Relaxed structures: TaWCN

In TaWCN, every N atom was replaced by B, O or P. Each began in the structure of TaWCN, and the atoms and the lattice relaxed within its symmetry.

TaWCN (P3m1), unstable to distortion according to a learned potential, relaxed in PBE (VASP):
{"group": "P3m1", "cell": {"a": 3.152, "c": 6.032}, "sites": [["C", "1b", "1/3", "2/3", 0.0149], ["N", "1c", "2/3", "1/3", 0.5295], ["Ta", "1b", "1/3", "2/3", 0.3519], ["W", "1c", "2/3", "1/3", 0.8538]]}

TaWCO (P3m1), held on the lattice of TaWCN, relaxed in PBE (VASP):
{"group": "P3m1", "cell": {"a": 3.152, "c": 6.032}, "sites": [["C", "1b", "1/3", "2/3", 0.0007], ["O", "1c", "2/3", "1/3", 0.5404], ["Ta", "1b", "1/3", "2/3", 0.3321], ["W", "1c", "2/3", "1/3", 0.8768]]}
